Relaxed structures from a DFT study of Sc on Sn's site in SnO2 (P42/mnm)

They can include metastable forms and reference structures, such as a clean host or a free molecule. Learned potentials proposed many of the starting structures, and made any amorphous part.

A periodic cell (O48ScSn23, charge -1), relaxed in r2SCAN:
72
Lattice="9.5187 0 0 0 9.5187 0 0 0 9.6027" pbc="T T T"
O 3.838 0.921 1.603
O 8.581 0.935 1.635
Sn 2.374 2.373 1.589
Sn 7.154 2.365 1.601
O 0.924 3.838 1.603
O 5.69 3.831 1.602
O 3.83 5.688 1.603
O 8.597 5.68 1.603
Sn 7.147 7.146 1.589
Sn 2.367 7.153 1.601
O 0.939 8.583 1.635
O 5.683 8.598 1.603
Sn 0.001 0 3.187
Sn 4.76 0 3.202
O 1.461 1.462 3.205
O 6.197 1.468 3.208
O 3.305 3.303 3.195
O 8.053 3.321 3.207
Sn 0.001 4.759 3.202
Sn 4.761 4.759 3.197
O 1.467 6.198 3.208
O 6.216 6.216 3.195
O 3.324 8.051 3.208
O 8.06 8.057 3.205
O 3.831 0.92 4.8
O 8.594 0.924 4.8
Sn 2.383 2.382 4.8
Sn 7.142 2.377 4.8
O 0.922 3.831 4.8
O 5.684 3.837 4.8
O 3.837 5.682 4.799
O 8.598 5.687 4.8
Sn 2.379 7.141 4.8
Sn 7.138 7.136 4.8
O 0.926 8.595 4.8
O 5.69 8.598 4.8
Sn 0.001 0 6.412
Sn 4.761 0 6.398
O 1.461 1.462 6.395
O 6.197 1.468 6.392
O 3.305 3.303 6.405
O 8.053 3.321 6.391
Sn 0.001 4.759 6.398
Sn 4.76 4.76 6.403
O 1.467 6.197 6.391
O 6.216 6.216 6.405
O 3.324 8.051 6.391
O 8.059 8.057 6.394
O 3.838 0.921 7.997
O 8.582 0.936 7.964
Sn 2.374 2.373 8.011
Sn 7.154 2.366 7.998
O 0.924 3.838 7.997
O 5.69 3.831 7.997
O 3.83 5.689 7.997
O 8.596 5.68 7.997
Sn 7.147 7.146 8.011
Sn 2.366 7.154 7.998
O 0.939 8.584 7.964
O 5.683 8.597 7.997
Sc 0.001 0.001 9.602
Sn 4.76 0 9.601
O 1.479 1.48 9.602
O 6.203 1.463 9.601
O 3.319 3.317 9.601
O 8.058 3.315 9.601
Sn 0.001 4.759 9.601
Sn 4.76 4.76 9.601
O 1.463 6.204 9.601
O 6.201 6.203 9.602
O 8.042 8.037 9.601
O 3.317 8.056 9.601

A periodic cell (O48ScSn23, charge +1), relaxed in r2SCAN:
72
Lattice="9.5187 0 0 0 9.5187 0 0 0 9.6027" pbc="T T T"
Sn 4.792 0.002 0.008
O 3.196 3.176 0.01
O 1.425 6.27 0.021
O 8.024 7.954 0.001
O 1.55 0.652 0.654
O 1.168 8.972 1.482
O 8.518 0.925 1.622
O 3.948 0.974 1.631
Sn 7.122 2.401 1.602
O 0.932 3.764 1.573
O 5.637 3.814 1.579
O 3.808 5.618 1.589
O 8.582 5.642 1.592
Sn 2.472 7.14 1.563
Sn 7.109 7.084 1.585
O 5.696 8.572 1.604
Sn 2.413 2.328 1.696
O 1.4 6.316 3.116
O 8.127 8.042 3.142
Sn 9.43 0.108 3.22
O 6.214 1.48 3.221
O 3.318 3.306 3.222
O 8.058 3.322 3.204
Sn 0.014 4.754 3.183
Sn 4.771 4.76 3.203
O 6.215 6.219 3.204
O 3.326 8.07 3.174
Sn 4.806 9.515 3.213
O 1.418 1.489 3.267
O 3.83 0.903 4.802
O 8.559 0.956 4.843
Sn 2.394 2.379 4.796
Sn 7.112 2.418 4.81
O 0.955 3.863 4.79
O 5.677 3.876 4.804
O 3.803 5.708 4.763
O 8.615 5.694 4.778
Sn 2.352 7.17 4.77
Sn 7.186 7.154 4.782
O 0.913 8.641 4.75
O 5.725 8.595 4.798
O 3.345 3.346 6.327
Sn 0.014 0.001 6.396
O 1.481 1.479 6.409
O 6.165 1.492 6.399
O 8.026 3.369 6.389
Sn 0.004 4.765 6.385
Sn 4.749 4.832 6.379
O 1.444 6.227 6.378
O 6.216 6.228 6.38
O 3.312 8.053 6.38
O 8.073 8.054 6.405
Sn 4.769 9.503 6.395
O 8.598 1.022 7.911
Sn 2.487 2.456 7.879
O 3.787 0.905 8.021
Sn 7.12 2.42 7.98
O 0.936 3.776 8.017
O 5.598 3.81 7.987
O 3.744 5.636 8.003
O 8.614 5.665 7.993
Sn 7.124 7.102 7.989
Sn 2.335 7.185 7.985
O 0.904 8.624 7.983
O 5.698 8.606 7.995
Sc 9.227 9.516 9.499
O 6.243 1.447 9.581
O 8.055 3.315 9.593
Sn 4.718 4.734 9.584
Sn 0.008 4.758 9.6
O 6.168 6.169 9.577
O 3.376 8.028 9.574

A periodic cell (O48ScSn23, atomic moments summing to 0.9 μB), relaxed in r2SCAN:
72
Lattice="9.5187 0 0 0 9.5187 0 0 0 9.6027" pbc="T T T"
O 3.838 0.924 1.601
O 8.583 0.935 1.634
Sn 2.381 2.38 1.594
Sn 7.149 2.371 1.602
O 0.925 3.838 1.601
O 5.688 3.832 1.601
O 3.832 5.686 1.602
O 8.595 5.681 1.601
Sn 2.373 7.147 1.602
Sn 7.14 7.139 1.594
O 0.938 8.582 1.634
O 5.683 8.596 1.601
Sn 0.001 0 3.195
Sn 4.761 0 3.202
O 1.459 1.46 3.201
O 6.199 1.466 3.205
O 3.306 3.304 3.198
O 8.055 3.32 3.205
Sn 0.001 4.759 3.202
Sn 4.761 4.759 3.199
O 1.465 6.2 3.206
O 6.215 6.215 3.198
O 3.321 8.054 3.205
O 8.061 8.059 3.201
O 3.83 0.921 4.8
O 8.593 0.925 4.8
Sn 2.382 2.381 4.8
Sn 7.141 2.379 4.799
O 0.923 3.83 4.8
O 5.684 3.836 4.8
O 3.836 5.683 4.8
O 8.598 5.688 4.8
Sn 2.38 7.14 4.8
Sn 7.139 7.137 4.8
O 0.927 8.593 4.8
O 5.691 8.598 4.8
Sn 0.001 0 6.405
Sn 4.761 0 6.398
O 1.46 1.459 6.399
O 6.2 1.465 6.394
O 3.306 3.304 6.402
O 8.056 3.319 6.394
Sn 0.002 4.76 6.398
Sn 4.76 4.76 6.401
O 1.466 6.199 6.394
O 6.215 6.215 6.402
O 3.321 8.053 6.394
O 8.061 8.059 6.398
O 3.838 0.923 7.999
O 8.582 0.936 7.965
Sn 2.381 2.379 8.006
Sn 7.148 2.372 7.998
O 0.925 3.837 7.999
O 5.688 3.832 7.998
O 3.832 5.687 7.998
O 8.595 5.68 7.998
Sn 2.372 7.148 7.998
Sn 7.14 7.139 8.006
O 0.937 8.584 7.966
O 5.683 8.595 7.999
Sc 0.001 0 9.601
Sn 4.76 0 9.601
O 1.478 1.478 9.601
O 6.208 1.46 9.601
O 3.317 3.316 9.601
O 8.061 3.311 9.601
Sn 0.001 4.76 9.601
Sn 4.76 4.76 9.601
O 1.46 6.208 9.601
O 6.203 6.203 9.601
O 8.043 8.04 9.601
O 3.313 8.059 9.601

A periodic cell (O96ScSn47, charge -1), relaxed in r2SCAN:
144
Lattice="-9.5187 -9.5187 0 9.5187 -9.5187 0 0 -9.5187 9.6027" pbc="T T T"
O -1.466 -15.719 0
Sn -0.004 -14.282 0
O -3.303 -12.821 0
O 1.451 -12.82 0
O -6.2 -10.985 0
O -1.453 -10.972 0
O 3.301 -10.97 0
Sn -4.763 -9.523 0
Sn 0 -9.519 0
Sn 4.763 -9.515 0
O -3.301 -8.068 0
O 1.453 -8.065 0
O 6.2 -8.052 0
O -8.04 -8.039 0
O -6.197 -6.198 0
O -1.451 -6.218 0
O 3.303 -6.216 0
Sn -4.759 -4.759 0
Sn 0.003 -4.756 0
Sn 4.759 -4.759 0
O -3.322 -3.321 0
O 1.466 -3.318 0
O -1.478 -1.48 0
Sc 0 0 0
O -0.939 -18.1 1.633
Sn -2.367 -16.67 1.605
Sn 2.375 -16.662 1.589
O -3.833 -15.204 1.602
O 0.926 -15.191 1.604
O -5.686 -13.352 1.602
O 3.832 -13.351 1.604
O -0.923 -13.346 1.6
Sn -7.152 -11.886 1.605
Sn -2.379 -11.897 1.602
Sn 2.379 -11.898 1.601
Sn 7.143 -11.894 1.589
O -8.581 -10.457 1.633
O -3.827 -10.442 1.6
O 0.924 -10.443 1.601
O 5.672 -10.444 1.604
O -5.672 -8.594 1.604
O -0.924 -8.595 1.602
O 3.827 -8.596 1.6
Sn -2.38 -7.139 1.601
Sn 2.379 -7.14 1.602
O -3.832 -5.687 1.604
O 0.923 -5.692 1.6
O -0.926 -3.847 1.605
O -1.461 -20.499 3.204
Sn 0 -19.038 3.178
O -3.326 -17.568 3.211
O 1.46 -17.576 3.203
O -6.215 -15.734 3.203
O -1.469 -15.712 3.211
O 3.306 -15.732 3.195
Sn -4.759 -14.278 3.199
Sn -0.003 -14.275 3.202
Sn 4.759 -14.278 3.2
O -8.05 -12.845 3.211
O -3.304 -12.822 3.203
O 1.452 -12.821 3.2
O 6.213 -12.825 3.195
O -6.193 -10.988 3.211
O -1.455 -10.974 3.203
O 3.302 -10.971 3.2
Sn -4.757 -9.522 3.202
Sn 0 -9.519 3.207
Sn 4.757 -9.515 3.202
O -3.303 -8.066 3.2
O 1.455 -8.063 3.203
O -1.452 -6.217 3.2
Sn 0.003 -4.762 3.202
Sn 2.378 -21.416 4.801
O 0.924 -19.962 4.802
O -0.925 -18.113 4.802
O 3.833 -18.114 4.799
Sn -7.138 -16.657 4.807
Sn -2.378 -16.659 4.801
Sn 2.38 -16.657 4.795
O -3.835 -15.202 4.803
O 0.924 -15.204 4.799
O 5.683 -15.202 4.799
O -5.684 -13.354 4.804
O -0.925 -13.352 4.804
O 3.835 -13.354 4.799
O 8.594 -13.352 4.799
Sn -2.381 -11.899 4.808
Sn 2.378 -11.897 4.801
Sn 7.138 -11.899 4.795
O -3.833 -10.443 4.804
O 0.925 -10.443 4.801
O 5.685 -10.443 4.799
O -0.924 -8.595 4.801
O 3.833 -8.594 4.804
Sn -2.378 -7.141 4.801
O 0.924 -5.685 4.804
Sn -0.003 -23.794 6.401
O 1.452 -22.34 6.402
O -1.455 -20.493 6.4
O 3.302 -20.49 6.402
Sn -4.757 -19.041 6.401
Sn 0 -19.038 6.396
Sn 4.757 -19.034 6.401
O -3.303 -17.585 6.402
O 1.455 -17.582 6.4
O 6.192 -17.568 6.391
O -6.213 -15.732 6.408
O -1.452 -15.735 6.402
O 3.304 -15.734 6.399
O 8.05 -15.712 6.391
Sn -4.759 -14.278 6.403
Sn 0.003 -14.281 6.401
Sn 4.759 -14.278 6.403
O -3.306 -12.824 6.408
O 1.468 -12.845 6.391
O 6.215 -12.822 6.4
O -1.46 -10.98 6.399
O 3.326 -10.988 6.391
Sn 0 -9.519 6.424
O 1.461 -8.058 6.399
O 0.926 -24.709 7.998
O -0.923 -22.864 8.002
O 3.832 -22.869 7.999
Sn -2.379 -21.416 8
Sn 2.38 -21.417 8.002
O -3.827 -19.961 8.002
O 0.924 -19.962 8.001
O 5.672 -19.962 7.998
O -5.672 -18.112 7.998
O -0.924 -18.113 8.001
O 3.827 -18.114 8.002
O 8.58 -18.099 7.97
Sn -7.143 -16.662 8.013
Sn -2.38 -16.658 8.002
Sn 2.378 -16.659 8
Sn 7.152 -16.67 7.998
O -3.832 -15.206 7.999
O 0.923 -15.21 8.002
O 5.686 -15.204 8.001
O -0.926 -13.366 7.998
O 3.832 -13.352 8.001
Sn -2.375 -11.894 8.014
Sn 2.367 -11.886 7.998
O 0.939 -10.456 7.97

A periodic cell (O96ScSn47, charge +1), relaxed in r2SCAN:
144
Lattice="-9.5187 -9.5187 0 9.5187 -9.5187 0 0 -9.5187 9.6027" pbc="T T T"
Sn 0.01 -14.305 0.006
Sn -4.723 -9.514 0.018
Sn 0.004 -9.517 0.003
O -3.296 -8.053 0.001
O 1.456 -8.057 0.003
O -6.331 -6.359 0.015
O -1.459 -6.198 0.001
O 3.32 -6.202 0
Sn -4.802 -4.808 0.006
Sn 0.004 -4.739 0.002
O 1.426 -3.219 0.033
O -1.508 -1.548 0.011
O -7.97 -8.867 0.678
O -8.348 -10.066 1.498
O -0.994 -18.123 1.637
Sn -2.398 -16.657 1.608
O 0.919 -15.308 1.589
O -3.826 -15.195 1.587
O -5.654 -13.362 1.595
O -0.898 -13.382 1.608
O 3.797 -13.412 1.6
Sn -7.032 -11.891 1.576
Sn -2.352 -11.915 1.6
Sn 2.375 -11.911 1.598
Sn 7.088 -11.939 1.591
O -3.806 -10.458 1.609
O 0.926 -10.453 1.594
O 5.675 -10.452 1.603
O -0.922 -8.592 1.595
O 3.838 -8.592 1.592
Sn -2.365 -7.13 1.604
Sn 2.39 -7.129 1.583
O -3.875 -5.721 1.603
O 0.948 -5.652 1.594
O -0.952 -3.848 1.593
Sn 2.418 -16.715 1.728
O -5.567 -8.549 1.65
O -8.112 -12.699 3.132
O -1.402 -20.511 3.156
Sn -0.08 -18.935 3.239
O -3.335 -17.564 3.218
O -6.199 -15.724 3.175
O -1.459 -15.742 3.216
Sn -4.738 -14.275 3.195
Sn 0.014 -14.315 3.21
Sn 4.764 -14.283 3.216
O 1.46 -12.853 3.193
O -3.286 -12.823 3.202
O 6.212 -12.822 3.212
O -6.189 -10.953 3.192
O -1.44 -10.979 3.197
O 3.309 -10.992 3.193
Sn -4.698 -9.525 3.226
Sn 0.001 -9.519 3.191
Sn 4.751 -9.52 3.197
O -3.262 -8.065 3.214
O 1.454 -8.063 3.165
O -1.447 -6.192 3.196
Sn 0.006 -4.731 3.183
O 1.432 -17.557 3.31
O 3.314 -15.735 3.26
Sn 2.377 -7.145 4.735
O -0.902 -22.852 4.789
Sn -2.353 -21.402 4.795
Sn 2.368 -21.384 4.785
O -3.81 -19.954 4.787
O 0.908 -19.927 4.78
O 3.847 -18.124 4.811
Sn -2.409 -16.641 4.817
O -8.569 -15.173 4.774
O -3.834 -15.177 4.801
O 0.936 -15.207 4.825
O 5.69 -15.193 4.811
O -0.916 -13.363 4.8
O -5.699 -13.332 4.771
O 3.834 -13.35 4.801
Sn -2.351 -11.899 4.801
Sn 2.375 -11.906 4.795
O -3.813 -10.454 4.822
O 0.936 -10.441 4.781
O -0.899 -8.583 4.795
O 3.83 -8.601 4.799
Sn -2.361 -7.125 4.801
O -0.97 -18.1 4.86
Sn 2.403 -16.655 4.869
O -6.184 -15.701 6.3
Sn 0.009 -23.797 6.388
O 1.458 -22.342 6.388
O -1.434 -20.495 6.404
O 3.306 -20.499 6.401
Sn -4.751 -19.053 6.395
Sn 0.008 -19.034 6.422
Sn 4.768 -19.035 6.412
O -3.337 -17.565 6.418
O 1.458 -17.581 6.438
O 6.209 -17.566 6.391
O -1.475 -15.715 6.414
O 3.322 -15.721 6.436
O 8.06 -15.694 6.386
Sn 0.004 -14.275 6.408
Sn -4.757 -14.24 6.382
Sn 4.761 -14.247 6.404
O -3.307 -12.826 6.395
O 1.453 -12.816 6.401
O 6.23 -12.807 6.397
O -1.456 -10.982 6.416
O 3.314 -10.973 6.388
Sn 0.017 -9.527 6.39
O 1.486 -8.044 6.377
O 8.613 -18.024 7.916
Sn -7.032 -16.589 7.862
O 0.931 -24.801 8.01
O -0.893 -22.889 8.003
O 3.774 -22.942 8.005
Sn -2.361 -21.419 7.999
Sn 2.375 -21.421 8
O 0.928 -19.969 8.011
O 5.682 -19.975 8.004
O -3.816 -19.942 8.002
O -5.728 -18.132 8.021
O -0.927 -18.111 8.011
O 3.837 -18.113 8.009
Sn -2.377 -16.65 8.008
Sn 2.388 -16.648 8.021
Sn 7.129 -16.632 7.982
O -3.908 -15.247 8
O 0.939 -15.181 8.017
O 5.691 -15.18 7.995
O -0.931 -13.36 8.002
O 3.82 -13.328 8.007
Sn -2.407 -11.935 8.004
Sn 2.35 -11.851 7.992
O 0.915 -10.406 7.987
Sc 9.237 -19.049 9.505
O -1.447 -25.267 9.601
Sn -4.747 -23.784 9.586
O 1.464 -22.376 9.599
O -3.28 -22.345 9.597
O -6.146 -20.505 9.586
O -1.437 -20.505 9.6
O 3.311 -20.516 9.601
Sn 4.759 -19.043 9.601
O 6.241 -17.605 9.587
O -3.366 -12.872 9.592

A periodic cell (O48ScSn23, charge +1), relaxed in HSE06:
72
Lattice="9.5187 0 0 0 9.5187 0 0 0 9.6027" pbc="T T T"
Sn 4.781 0.005 0.004
O 3.189 3.168 0.008
O 1.434 6.268 0.021
O 8.011 7.959 -0.001
O 1.522 0.638 0.681
O 1.156 8.976 1.489
O 8.516 0.915 1.629
O 3.936 0.962 1.632
Sn 7.127 2.389 1.603
O 0.929 3.766 1.576
O 5.642 3.813 1.58
O 3.826 5.617 1.58
O 8.592 5.647 1.588
Sn 2.483 7.126 1.563
Sn 7.108 7.088 1.585
O 5.688 8.577 1.598
Sn 2.41 2.325 1.697
O 1.419 6.303 3.116
O 8.117 8.047 3.147
Sn 9.424 0.113 3.227
O 6.217 1.481 3.224
O 3.314 3.302 3.219
O 8.053 3.319 3.203
Sn 0.007 4.756 3.181
Sn 4.772 4.759 3.2
O 6.222 6.22 3.2
O 3.322 8.064 3.171
Sn 4.803 9.515 3.211
O 1.421 1.492 3.268
O 3.832 0.907 4.799
O 8.567 0.955 4.848
Sn 2.386 2.382 4.794
Sn 7.115 2.416 4.809
O 0.943 3.867 4.789
O 5.677 3.881 4.8
O 3.816 5.71 4.762
O 8.616 5.695 4.777
Sn 2.354 7.171 4.767
Sn 7.184 7.158 4.783
O 0.905 8.645 4.755
O 5.715 8.599 4.798
O 3.345 3.352 6.32
Sn 0.013 0.001 6.404
O 1.489 1.492 6.416
O 6.172 1.494 6.398
O 8.029 3.358 6.391
Sn -0.001 4.768 6.384
Sn 4.758 4.838 6.376
O 1.45 6.226 6.374
O 6.221 6.234 6.383
O 3.304 8.056 6.379
O 8.066 8.053 6.404
Sn 4.765 9.511 6.394
O 8.597 1.002 7.926
Sn 2.499 2.477 7.869
O 3.788 0.917 8.015
Sn 7.126 2.408 7.981
O 0.939 3.783 8.012
O 5.61 3.819 7.984
O 3.763 5.642 8.002
O 8.616 5.661 7.995
Sn 7.123 7.106 7.988
Sn 2.332 7.186 7.98
O 0.898 8.618 7.976
O 5.684 8.609 7.994
Sc 9.231 9.498 9.508
O 6.237 1.449 9.581
O 8.057 3.304 9.594
Sn 4.739 4.735 9.58
Sn 0.007 4.753 9.6
O 6.178 6.173 9.578
O 3.359 8.031 9.576

A periodic cell (O48ScSn23, charge -1), relaxed in HSE06:
72
Lattice="9.5187 0 0 0 9.5187 0 0 0 9.6027" pbc="T T T"
O 3.84 0.92 1.603
O 8.583 0.933 1.635
Sn 2.374 2.373 1.589
Sn 7.154 2.365 1.601
O 0.922 3.84 1.603
O 5.688 3.833 1.602
O 3.832 5.686 1.603
O 8.598 5.678 1.603
Sn 7.147 7.146 1.589
Sn 2.366 7.153 1.601
O 0.937 8.585 1.636
O 5.681 8.6 1.603
Sn 0.001 0 3.187
Sn 4.761 0 3.202
O 1.463 1.464 3.205
O 6.199 1.47 3.208
O 3.303 3.301 3.195
O 8.051 3.319 3.207
Sn 0.001 4.759 3.202
Sn 4.761 4.759 3.197
O 1.469 6.2 3.208
O 6.218 6.218 3.195
O 3.322 8.049 3.208
O 8.058 8.055 3.205
O 3.833 0.918 4.8
O 8.596 0.922 4.799
Sn 2.383 2.382 4.8
Sn 7.142 2.377 4.8
O 0.921 3.833 4.8
O 5.682 3.839 4.8
O 3.839 5.68 4.799
O 8.6 5.685 4.8
Sn 2.379 7.141 4.8
Sn 7.138 7.136 4.8
O 0.925 8.597 4.8
O 5.688 8.6 4.8
Sn 0.001 0 6.412
Sn 4.761 0 6.398
O 1.463 1.464 6.395
O 6.199 1.47 6.392
O 3.303 3.301 6.405
O 8.051 3.319 6.391
Sn 0.001 4.759 6.398
Sn 4.76 4.76 6.403
O 1.469 6.199 6.391
O 6.218 6.218 6.405
O 3.322 8.049 6.391
O 8.057 8.055 6.394
O 3.84 0.92 7.997
O 8.583 0.934 7.964
Sn 2.374 2.373 8.011
Sn 7.154 2.366 7.998
O 0.922 3.84 7.997
O 5.688 3.833 7.997
O 3.832 5.687 7.997
O 8.598 5.678 7.997
Sn 7.147 7.146 8.011
Sn 2.366 7.154 7.998
O 0.937 8.585 7.964
O 5.681 8.599 7.997
Sc 0.001 0.001 9.602
Sn 4.76 0 9.601
O 1.481 1.482 9.602
O 6.205 1.465 9.601
O 3.317 3.315 9.601
O 8.056 3.312 9.601
Sn 0.001 4.76 9.601
Sn 4.76 4.76 9.601
O 1.465 6.206 9.601
O 6.203 6.205 9.602
O 8.04 8.035 9.601
O 3.315 8.054 9.601

A periodic cell (O48ScSn23, net moment 1 μB), relaxed in HSE06:
72
Lattice="9.5187 0 0 0 9.5187 0 0 0 9.6027" pbc="T T T"
O 1.478 1.455 0.014
O 1.452 6.226 0.016
O 8.061 8.034 0.013
O 3.293 8.059 0.016
O 3.838 0.918 1.598
O 8.586 0.925 1.638
Sn 2.382 2.382 1.583
Sn 7.147 2.369 1.603
O 0.927 3.845 1.6
O 5.695 3.822 1.599
O 3.88 5.63 1.599
O 8.593 5.673 1.598
Sn 2.473 7.043 1.593
Sn 7.133 7.133 1.584
O 0.949 8.57 1.636
O 5.674 8.591 1.6
Sn 4.76 0.004 3.196
O 1.459 1.433 3.184
O 6.206 1.466 3.211
O 3.303 3.288 3.195
O 8.052 3.305 3.211
Sn 4.783 4.732 3.207
Sn 9.511 4.756 3.196
O 1.452 6.226 3.175
O 6.223 6.215 3.195
O 3.294 8.058 3.176
O 8.085 8.053 3.184
Sn 9.433 0.082 3.254
O 3.826 0.906 4.794
O 8.565 0.946 4.848
Sn 2.382 2.374 4.798
Sn 7.115 2.4 4.81
O 0.923 3.832 4.789
O 5.668 3.849 4.814
O 3.825 5.685 4.777
O 8.606 5.687 4.793
Sn 7.141 7.132 4.799
Sn 2.363 7.152 4.788
O 0.903 8.615 4.778
O 5.687 8.596 4.789
O 1.46 1.461 6.394
O 6.179 1.477 6.391
O 3.295 3.302 6.402
O 8.04 3.333 6.391
Sn 0.003 4.756 6.396
Sn 4.729 4.785 6.401
O 1.46 6.212 6.384
O 6.209 6.223 6.402
O 3.306 8.052 6.383
O 8.057 8.053 6.394
Sn 0.009 9.505 6.415
Sn 4.76 9.511 6.396
O 8.561 0.952 7.928
O 3.834 0.907 7.998
Sn 2.375 2.365 8.011
Sn 7.13 2.385 7.984
O 0.924 3.837 8.001
O 5.678 3.84 7.978
O 3.819 5.693 8.01
O 8.605 5.678 7.998
Sn 7.149 7.139 8.009
Sn 2.352 7.164 7.994
O 0.922 8.596 7.978
O 5.68 8.594 8.002
Sc 9.428 0.086 9.519
Sn 4.761 0.003 9.6
O 6.22 1.456 9.597
O 3.319 3.307 9.595
O 8.061 3.292 9.597
Sn 4.783 4.732 9.582
Sn 9.512 4.753 9.599
O 6.206 6.199 9.595

A periodic cell (O48ScSn23, net moment 1 μB), relaxed in HSE06:
72
Lattice="9.5187 0 0 0 9.5187 0 0 0 9.6027" pbc="T T T"
O 3.838 0.922 1.597
O 8.586 0.933 1.631
Sn 2.391 2.391 1.597
Sn 7.141 2.378 1.607
O 0.923 3.839 1.598
O 5.684 3.836 1.601
O 3.837 5.682 1.601
O 8.597 5.681 1.597
Sn 2.381 7.139 1.606
Sn 7.129 7.129 1.597
O 0.936 8.585 1.631
O 5.681 8.598 1.598
Sn 0.001 0.001 3.199
Sn 4.76 0.001 3.2
O 1.462 1.462 3.195
O 6.204 1.465 3.205
O 3.304 3.302 3.202
O 8.055 3.315 3.205
Sn 0.001 4.759 3.2
Sn 4.761 4.759 3.198
O 1.464 6.206 3.205
O 6.217 6.217 3.202
O 3.315 8.055 3.205
O 8.058 8.057 3.195
O 3.833 0.917 4.8
O 8.596 0.923 4.8
Sn 2.381 2.38 4.8
Sn 7.139 2.381 4.799
O 0.919 3.833 4.8
O 5.681 3.84 4.8
O 3.84 5.679 4.799
O 8.602 5.686 4.8
Sn 2.382 7.138 4.801
Sn 7.139 7.139 4.8
O 0.924 8.596 4.799
O 5.688 8.601 4.8
Sn 0.001 0 6.401
Sn 4.76 -0.001 6.4
O 1.462 1.461 6.405
O 6.206 1.464 6.395
O 3.304 3.302 6.397
O 8.056 3.313 6.395
Sn 0.002 4.759 6.4
Sn 4.76 4.76 6.402
O 1.465 6.204 6.395
O 6.217 6.216 6.397
O 3.317 8.053 6.394
O 8.059 8.056 6.405
O 3.84 0.921 8.002
O 8.585 0.934 7.968
Sn 2.392 2.39 8.002
Sn 7.14 2.38 7.993
O 0.923 3.838 8.002
O 5.683 3.837 7.998
O 3.837 5.682 7.999
O 8.598 5.679 8.002
Sn 2.38 7.14 7.993
Sn 7.13 7.128 8.002
O 0.935 8.586 7.968
O 5.683 8.597 8.002
Sc 0.001 0 9.601
Sn 4.76 0 9.601
O 1.479 1.479 9.601
O 6.219 1.458 9.601
O 3.315 3.313 9.601
O 8.062 3.3 9.601
Sn 0.001 4.759 9.601
Sn 4.76 4.759 9.601
O 1.459 6.219 9.601
O 6.206 6.205 9.601
O 8.042 8.04 9.601
O 3.301 8.06 9.601

A periodic cell (O48ScSn23, charge +1), relaxed in DD-RSH-CAM:
72
Lattice="9.5187 0 0 0 9.5187 0 0 0 9.6027" pbc="T T T"
Sn 4.783 0.006 0.002
O 3.178 3.155 0.009
O 1.443 6.266 0.02
O 1.497 0.635 0.718
O 1.146 8.985 1.507
O 8.507 0.914 1.638
O 3.926 0.952 1.629
Sn 7.125 2.388 1.604
O 0.927 3.768 1.575
O 5.642 3.816 1.579
O 3.841 5.621 1.578
O 8.601 5.652 1.589
Sn 2.489 7.119 1.565
Sn 7.105 7.092 1.586
O 5.681 8.579 1.598
Sn 2.409 2.323 1.703
O 1.434 6.293 3.119
O 8.105 8.051 3.15
Sn 4.801 -0.001 3.21
Sn 9.424 0.114 3.23
O 6.215 1.485 3.224
O 3.313 3.301 3.22
O 8.05 3.318 3.202
Sn 0.007 4.754 3.181
Sn 4.775 4.756 3.201
O 6.227 6.218 3.197
O 3.32 8.062 3.171
O 1.425 1.496 3.275
O 3.836 0.908 4.798
O 8.571 0.958 4.846
Sn 2.386 2.385 4.797
Sn 7.114 2.418 4.809
O 0.937 3.866 4.789
O 5.68 3.883 4.8
O 3.827 5.712 4.761
O 8.616 5.694 4.776
Sn 2.357 7.169 4.768
Sn 7.181 7.16 4.781
O 0.901 8.643 4.754
O 5.707 8.597 4.796
O 3.349 3.359 6.314
Sn 0.011 0.001 6.401
O 1.492 1.496 6.415
O 6.177 1.492 6.395
O 8.032 3.352 6.391
Sn 0 4.769 6.382
Sn 4.762 4.836 6.374
O 1.456 6.225 6.372
O 6.226 6.233 6.382
O 3.3 8.056 6.378
O 8.059 8.051 6.402
Sn 4.763 9.513 6.392
O 8.588 0.989 7.921
Sn 2.505 2.486 7.858
O 3.8 0.925 8.011
Sn 7.127 2.403 7.978
O 0.945 3.797 8.01
O 5.613 3.82 7.984
O 3.776 5.641 8.004
O 8.617 5.66 7.993
Sn 7.12 7.108 7.987
Sn 2.337 7.18 7.978
O 0.897 8.608 7.962
O 5.674 8.607 7.991
Sc 9.239 9.488 9.509
O 6.232 1.458 9.582
O 8.057 3.299 9.591
Sn 4.751 4.737 9.58
Sn 0.007 4.753 9.599
O 6.184 6.173 9.578
O 3.344 8.043 9.578
O 7.996 7.962 9.601

A periodic cell (O48ScSn23, net moment 1 μB), relaxed in DD-RSH-CAM:
72
Lattice="9.5187 0 0 0 9.5187 0 0 0 9.6027" pbc="T T T"
O 3.854 0.919 1.604
O 8.585 0.925 1.625
Sn 2.399 2.399 1.605
Sn 7.154 2.366 1.604
O 5.692 3.85 1.602
O 0.92 3.854 1.605
O 3.851 5.691 1.601
O 8.592 5.706 1.583
Sn 2.367 7.153 1.604
O 0.925 8.583 1.625
O 5.706 8.591 1.584
Sn 7.067 7.067 1.667
Sn 4.763 0.005 3.203
O 1.464 1.463 3.191
O 6.21 1.466 3.205
O 3.293 3.292 3.206
O 8.051 3.322 3.204
Sn 4.737 4.736 3.205
Sn 0.005 4.762 3.203
O 1.466 6.209 3.204
O 6.192 6.191 3.243
O 8.037 8.036 3.19
O 3.323 8.05 3.204
Sn 9.513 9.513 3.183
O 3.835 0.914 4.8
O 8.594 0.907 4.8
Sn 2.36 2.358 4.8
Sn 7.144 2.378 4.8
O 0.915 3.834 4.8
O 5.665 3.823 4.8
O 3.824 5.664 4.8
O 8.603 5.686 4.8
Sn 2.379 7.143 4.8
Sn 7.149 7.148 4.8
O 0.908 8.593 4.8
O 5.688 8.602 4.8
Sn 4.763 0.004 6.397
O 1.463 1.463 6.408
O 6.21 1.466 6.395
O 3.293 3.292 6.394
O 8.052 3.322 6.395
Sn 4.737 4.736 6.394
Sn 0.005 4.762 6.396
O 1.466 6.209 6.395
O 6.192 6.192 6.357
O 8.037 8.036 6.41
O 3.323 8.05 6.395
Sn 9.513 9.512 6.417
Sn 7.068 7.066 7.933
O 3.854 0.919 7.995
O 8.584 0.924 7.975
Sn 2.399 2.398 7.994
Sn 7.154 2.366 7.995
O 0.92 3.853 7.995
O 5.692 3.85 7.998
O 3.85 5.691 7.998
O 8.592 5.705 8.016
Sn 2.367 7.153 7.995
O 0.926 8.584 7.975
O 5.707 8.591 8.017
Sn 4.748 0.009 9.601
Sc 0.123 0.122 9.601
O 1.532 1.532 9.601
O 6.218 1.456 9.601
O 3.324 3.323 9.601
O 8.063 3.304 9.601
Sn 0.01 4.747 9.601
Sn 4.758 4.757 9.601
O 1.457 6.217 9.601
O 6.226 6.225 9.601
O 3.305 8.062 9.601
O 8.059 8.057 9.601
